Relaxed structures: Ca3Al2O6

In Ca3Al2O6, every Al atom was replaced by Sc or In. Each began in the structure of Ca3Al2O6, and the atoms and the lattice relaxed within its symmetry.

Ca3Al2O6 (I4/mmm), relaxed in vdW-DF2 (VASP):
{"group": "I4/mmm", "cell": {"a": 3.727, "c": 19.305}, "sites": [["Al", "4e", 0, 0, 0.3972], ["Ca", "2a", 0, 0, 0], ["Ca", "4e", 0, 0, 0.1837], ["O", "4e", 0, 0, 0.3032], ["O", "8g", 0, 0.5, 0.0834]]}

Ca3Al2O6 (I4/mmm), relaxed in r2SCAN+D3(BJ) (our DFT code):
{"group": "I4/mmm", "cell": {"a": 3.642, "c": 18.807}, "sites": [["Al", "4e", 0, 0, 0.3977], ["Ca", "2a", 0, 0, 0], ["Ca", "4e", 0, 0, 0.1829], ["O", "4e", 0, 0, 0.303], ["O", "8g", 0, 0.5, 0.0831]]}

Ca3Al2O6 (I4/mmm), relaxed in LDA (CP2K):
{"group": "I4/mmm", "cell": {"a": 3.617, "c": 18.625}, "sites": [["Al", "4e", 0, 0, 0.3978], ["Ca", "2a", 0, 0, 0], ["Ca", "4e", 0, 0, 0.1827], ["O", "4e", 0, 0, 0.3028], ["O", "8g", 0, 0.5, 0.0831]]}

Ca3Sc2O6 (I4/mmm), unstable to distortion according to a learned potential, relaxed in r2SCAN (our DFT code):
{"group": "I4/mmm", "cell": {"a": 3.986, "c": 18.957}, "sites": [["Ca", "2a", 0, 0, 0], ["Ca", "4e", 0, 0, 0.1814], ["O", "4e", 0, 0, 0.2969], ["O", "8g", 0, 0.5, 0.0802], ["Sc", "4e", 0, 0, 0.3993]]}

Ca3Sc2O6 (I4/mmm), unstable to distortion according to a learned potential, relaxed in vdW-DF2 (VASP):
{"group": "I4/mmm", "cell": {"a": 4.065, "c": 19.367}, "sites": [["Ca", "2a", 0, 0, 0], ["Ca", "4e", 0, 0, 0.182], ["O", "4e", 0, 0, 0.2968], ["O", "8g", 0, 0.5, 0.0804], ["Sc", "4e", 0, 0, 0.3991]]}

Ca3Sc2O6 (I4/mmm), unstable to distortion according to a learned potential, relaxed in r2SCAN+D3(BJ) (our DFT code):
{"group": "I4/mmm", "cell": {"a": 3.972, "c": 18.868}, "sites": [["Ca", "2a", 0, 0, 0], ["Ca", "4e", 0, 0, 0.1812], ["O", "4e", 0, 0, 0.2968], ["O", "8g", 0, 0.5, 0.0799], ["Sc", "4e", 0, 0, 0.3995]]}

Ca3In2O6 (I4/mmm), unstable to distortion according to a learned potential, relaxed in r2SCAN (our DFT code):
{"group": "I4/mmm", "cell": {"a": 4.058, "c": 19.342}, "sites": [["Ca", "2a", 0, 0, 0], ["Ca", "4e", 0, 0, 0.1839], ["In", "4e", 0, 0, 0.4008], ["O", "4e", 0, 0, 0.2947], ["O", "8g", 0, 0.5, 0.0779]]}

Ca3In2O6 (I4/mmm), unstable to distortion according to a learned potential, relaxed in vdW-DF2 (VASP):
{"group": "I4/mmm", "cell": {"a": 4.157, "c": 19.847}, "sites": [["Ca", "2a", 0, 0, 0], ["Ca", "4e", 0, 0, 0.1846], ["In", "4e", 0, 0, 0.4003], ["O", "4e", 0, 0, 0.2941], ["O", "8g", 0, 0.5, 0.0775]]}

Ca3In2O6 (I4/mmm), unstable to distortion according to a learned potential, relaxed in r2SCAN+D3(BJ) (our DFT code):
{"group": "I4/mmm", "cell": {"a": 4.045, "c": 19.25}, "sites": [["Ca", "2a", 0, 0, 0], ["Ca", "4e", 0, 0, 0.1836], ["In", "4e", 0, 0, 0.401], ["O", "4e", 0, 0, 0.2946], ["O", "8g", 0, 0.5, 0.0777]]}

Ca3In2O6 (I4/mmm), unstable to distortion according to a learned potential, relaxed in LDA (CP2K):
{"group": "I4/mmm", "cell": {"a": 4.027, "c": 19.134}, "sites": [["Ca", "2a", 0, 0, 0], ["Ca", "4e", 0, 0, 0.1832], ["In", "4e", 0, 0, 0.4008], ["O", "4e", 0, 0, 0.294], ["O", "8g", 0, 0.5, 0.0772]]}

Ca3Sc2O6 (I4/mmm), held on the lattice of Ca3Al2O6, relaxed in r2SCAN (our DFT code):
{"group": "I4/mmm", "cell": {"a": 3.655, "c": 18.89}, "sites": [["Ca", "2a", 0, 0, 0], ["Ca", "4e", 0, 0, 0.1826], ["O", "4e", 0, 0, 0.2953], ["O", "8g", 0, 0.5, 0.0752], ["Sc", "4e", 0, 0, 0.3977]]}

Ca3Sc2O6 (I4/mmm), held on the lattice of Ca3Al2O6, relaxed in vdW-DF2 (VASP):
{"group": "I4/mmm", "cell": {"a": 3.727, "c": 19.308}, "sites": [["Ca", "2a", 0, 0, 0], ["Ca", "4e", 0, 0, 0.1834], ["O", "4e", 0, 0, 0.2957], ["O", "8g", 0, 0.5, 0.0753], ["Sc", "4e", 0, 0, 0.398]]}

Ca3Sc2O6 (I4/mmm), held on the lattice of Ca3Al2O6, relaxed in r2SCAN+D3(BJ) (our DFT code):
{"group": "I4/mmm", "cell": {"a": 3.642, "c": 18.804}, "sites": [["Ca", "2a", 0, 0, 0], ["Ca", "4e", 0, 0, 0.1823], ["O", "4e", 0, 0, 0.2951], ["O", "8g", 0, 0.5, 0.075], ["Sc", "4e", 0, 0, 0.3976]]}

Ca3Sc2O6 (I4/mmm), held on the lattice of Ca3Al2O6, relaxed in LDA (CP2K):
{"group": "I4/mmm", "cell": {"a": 3.618, "c": 18.617}, "sites": [["Ca", "2a", 0, 0, 0], ["Ca", "4e", 0, 0, 0.1819], ["O", "4e", 0, 0, 0.2951], ["O", "8g", 0, 0.5, 0.0748], ["Sc", "4e", 0, 0, 0.3977]]}
